Relaxed structures: In3Al2PAs4

In In3Al2PAs4, every In atom was replaced by Ga or Sb. Each began in the structure of In3Al2PAs4, and the atoms and the lattice relaxed within its symmetry.

Ga3Al2PAs4 (R3m), relaxed in r2SCAN:
{"group": "R3m", "cell": {"a": 3.98, "c": 48.758}, "sites": [["Al", "3a", 0, 0, 0.5499], ["Al", "3a", 0, 0, 0.9507], ["As", "3a", 0, 0, 0.0011], ["As", "3a", 0, 0, 0.1996], ["As", "3a", 0, 0, 0.6003], ["As", "3a", 0, 0, 0.7989], ["Ga", "3a", 0, 0, 0.1492], ["Ga", "3a", 0, 0, 0.3516], ["Ga", "3a", 0, 0, 0.7485], ["P", "3a", 0, 0, 0.4001]]}

Ga3Al2PAs4 (R3m), relaxed in PBEsol:
{"group": "R3m", "cell": {"a": 3.975, "c": 48.706}, "sites": [["Al", "3a", 0, 0, 0.5499], ["Al", "3a", 0, 0, 0.9508], ["As", "3a", 0, 0, 0.0012], ["As", "3a", 0, 0, 0.1995], ["As", "3a", 0, 0, 0.6003], ["As", "3a", 0, 0, 0.7988], ["Ga", "3a", 0, 0, 0.1492], ["Ga", "3a", 0, 0, 0.3517], ["Ga", "3a", 0, 0, 0.7485], ["P", "3a", 0, 0, 0.4001]]}

Sb3Al2PAs4 (R3m), unstable to distortion according to a learned potential, relaxed in PBEsol:
{"group": "R3m", "cell": {"a": 3.931, "c": 61.692}, "sites": [["Al", "3a", 0, 0, 0.5569], ["Al", "3a", 0, 0, 0.9439], ["As", "3a", 0, 0, 0.2103], ["As", "3a", 0, 0, 0.5976], ["As", "3a", 0, 0, 0.8041], ["As", "3a", 0, 0, 0.9849], ["P", "3a", 0, 0, 0.3968], ["Sb", "3a", 0, 0, 0.1616], ["Sb", "3a", 0, 0, 0.3417], ["Sb", "3a", 0, 0, 0.7521]]}

Sb3Al2PAs4 (R3m), unstable to distortion according to a learned potential, relaxed in HSE06:
{"group": "R3m", "cell": {"a": 3.937, "c": 66.243}, "sites": [["Al", "3a", 0, 0, 0.0576], ["Al", "3a", 0, 0, 0.441], ["As", "3a", 0, 0, 0.0189], ["As", "3a", 0, 0, 0.1911], ["As", "3a", 0, 0, 0.4024], ["As", "3a", 0, 0, 0.786], ["P", "3a", 0, 0, 0.6031], ["Sb", "3a", 0, 0, 0.2496], ["Sb", "3a", 0, 0, 0.6644], ["Sb", "3a", 0, 0, 0.8359]]}

Ga3Al2PAs4 (R3m), held on the lattice of In3Al2PAs4, relaxed in r2SCAN:
{"group": "R3m", "cell": {"a": 4.166, "c": 51.145}, "sites": [["Al", "3a", 0, 0, 0.55], ["Al", "3a", 0, 0, 0.9507], ["As", "3a", 0, 0, 0.001], ["As", "3a", 0, 0, 0.1998], ["As", "3a", 0, 0, 0.6004], ["As", "3a", 0, 0, 0.799], ["Ga", "3a", 0, 0, 0.1493], ["Ga", "3a", 0, 0, 0.3515], ["Ga", "3a", 0, 0, 0.7486], ["P", "3a", 0, 0, 0.3997]]}

Ga3Al2PAs4 (R3m), held on the lattice of In3Al2PAs4, relaxed in PBEsol:
{"group": "R3m", "cell": {"a": 4.156, "c": 50.962}, "sites": [["Al", "3a", 0, 0, 0.0492], ["Al", "3a", 0, 0, 0.4501], ["As", "3a", 0, 0, 0.2011], ["As", "3a", 0, 0, 0.3996], ["As", "3a", 0, 0, 0.8003], ["As", "3a", 0, 0, 0.9989], ["Ga", "3a", 0, 0, 0.2515], ["Ga", "3a", 0, 0, 0.6484], ["Ga", "3a", 0, 0, 0.8507], ["P", "3a", 0, 0, 0.6002]]}

Ga3Al2PAs4 (R3m), held on the lattice of In3Al2PAs4, relaxed in HSE06:
{"group": "R3m", "cell": {"a": 4.167, "c": 51.13}, "sites": [["Al", "3a", 0, 0, 0.0493], ["Al", "3a", 0, 0, 0.45], ["As", "3a", 0, 0, 0.201], ["As", "3a", 0, 0, 0.3996], ["As", "3a", 0, 0, 0.8001], ["As", "3a", 0, 0, 0.9991], ["Ga", "3a", 0, 0, 0.2515], ["Ga", "3a", 0, 0, 0.6486], ["Ga", "3a", 0, 0, 0.8506], ["P", "3a", 0, 0, 0.6003]]}
